Relaxed structures: Mn2PCl

In Mn2PCl, the spins of the Mn atoms were started parallel, alternating in sign from one plane of Mn to the next, or absent. The atoms, the lattice and the sizes of the moments relaxed in each state.

Mn2PCl (P3m1), spins ferromagnetic, relaxed in PBEsol (GPAW):
{"group": "P3m1", "cell": {"a": 3.153, "c": 7.501}, "sites": [["Cl", "1b", "1/3", "2/3", 0.8286], ["Mn", "1a", 0, 0, 0.0491], ["Mn", "1b", "1/3", "2/3", 0.5224], ["P", "1a", 0, 0, 0.354]]}

Mn2PCl (P3m1), spins alternating (0001) planes, relaxed in PBEsol (GPAW):
{"group": "P3m1", "cell": {"a": 2.94, "c": 7.654}, "sites": [["Cl", "1b", "1/3", "2/3", 0.8245], ["Mn", "1a", 0, 0, 0.0505], ["Mn", "1b", "1/3", "2/3", 0.5311], ["P", "1a", 0, 0, 0.3479]]}

Mn2PCl (started in P3m1), spins alternating (11-20) planes, relaxed in PBEsol (GPAW):
{"group": "Pm", "cell": {"a": 5.097, "b": 2.961, "c": 7.657, "beta": 91.01}, "sites": [["Cl", "1a", 0.9993, 0, 0.1733], ["Cl", "1b", 0.4993, 0.5, 0.1733], ["Mn", "1a", 0.6667, 0, 0.9528], ["Mn", "1a", 0.9998, 0, 0.469], ["Mn", "1b", 0.1666, 0.5, 0.9528], ["Mn", "1b", 0.4998, 0.5, 0.4689], ["P", "1a", 0.6676, 0, 0.651], ["P", "1b", 0.1677, 0.5, 0.651]]}

Mn2PCl (P3m1), no spin, relaxed in PBEsol (GPAW):
{"group": "P3m1", "cell": {"a": 2.83, "c": 7.399}, "sites": [["Cl", "1b", "1/3", "2/3", 0.8386], ["Mn", "1a", 0, 0, 0.0386], ["Mn", "1b", "1/3", "2/3", 0.5384], ["P", "1a", 0, 0, 0.3384]]}
